Crystal record: LaFe2Al10 (Cmcm)

The starting structure is Materials Project mp-1211263.

VASP relaxed the atoms and the lattice in PBE, with PBE PAW potentials (Al, Fe_pv, La), a 520 eV cutoff, Gaussian smearing of 0.1 eV and 4×4×3 k-points along the computed cell's own vectors. The spins are collinear and spin–orbit coupling is left out, so no moment has an orbital part. An atom's moment is the part within a sphere round it, so the atoms' moments needn't add up to the cell's.

Computing times, on virtual CPUs of a shared Intel Xeon server
Method | k-points | Work | Runs | Total CPU time
PBE (VASP) | 4×4×3 | 1 cell of 26 atoms, relaxed | 4 | 1.8 h
A total includes any relaxation, mostly from another method's geometry, and further runs for band edges, spin states, other properties or references, whose cells and meshes can differ.

The PBE formation energy is against the pure elements, each relaxed by the same method, and has no fitted corrections. In a test on known compounds, such values lay typically 0.05 eV per atom from measured enthalpies, and over 0.18 in one case of ten. It doesn't show whether the crystal is stable against other compounds.

The crystal is orthorhombic (Cmcm). Its 26-atom cell in JSON:
{"lattice_angstrom": [[4.5073, -5.1108, 0.0], [4.5073, 5.1108, 0.0], [0.0, 0.0, 9.0751]], "species": ["Al", "Al", "Al", "Al", "Al", "Al", "Al", "Al", "Al", "Al", "Al", "Al", "Al", "Al", "Al", "Al", "Al", "Al", "Al", "Al", "Fe", "Fe", "Fe", "Fe", "La", "La"], "fractional": [[0.6233, 0.3767, 0.5514], [0.3767, 0.6233, 0.4486], [0.3767, 0.6233, 0.0514], [0.6233, 0.3767, 0.9486], [0.2292, 0.2292, 0.5], [0.7708, 0.7708, 0.5], [0.7708, 0.7708, 0.0], [0.2292, 0.2292, 0.0], [0.8361, 0.1639, 0.0987], [0.1639, 0.8361, 0.9013], [0.1639, 0.8361, 0.5987], [0.8361, 0.1639, 0.4013], [0.8685, 0.5889, 0.75], [0.1315, 0.4111, 0.25], [0.4111, 0.1315, 0.75], [0.5889, 0.8685, 0.25], [0.2225, 0.4791, 0.75], [0.7775, 0.5209, 0.25], [0.5209, 0.7775, 0.75], [0.4791, 0.2225, 0.25], [0.0, 0.5, 0.5], [0.0, 0.5, 0.0], [0.5, 0.0, 0.0], [0.5, 0.0, 0.5], [0.8788, 0.1212, 0.75], [0.1212, 0.8788, 0.25]]}

Spin moments in μB, in the same order of atoms:
PBE: 0.00 0.00 0.00 0.00 0.00 0.00 0.00 0.00 0.00 0.00 0.00 0.00 0.00 0.00 0.00 0.00 0.00 0.00 0.00 0.00 0.00 0.00 0.00 0.00 0.00 0.00

Property | Method and value
Net spin moment of the 26-atom cell | PBE gives 0.00 μB
Formation energy | PBE gives −0.350 eV/atom
Volume | PBE gives 16.08 Å³ per atom

In PBE the state given has no atom with a moment of 0.1 μB or more, and no gap or one of under 0.1 eV. Its spins started with sizes of 3 μB on Fe. The crystal was first relaxed from a start with parallel spins, and two other patterns of signs were then tried at that geometry. Both ended with much the same moments as the first. An order that wasn't tried may lie lower. The relaxation kept the symmetry of the atoms and their starting spins. Any distortions of under 0.02 Å were then averaged out.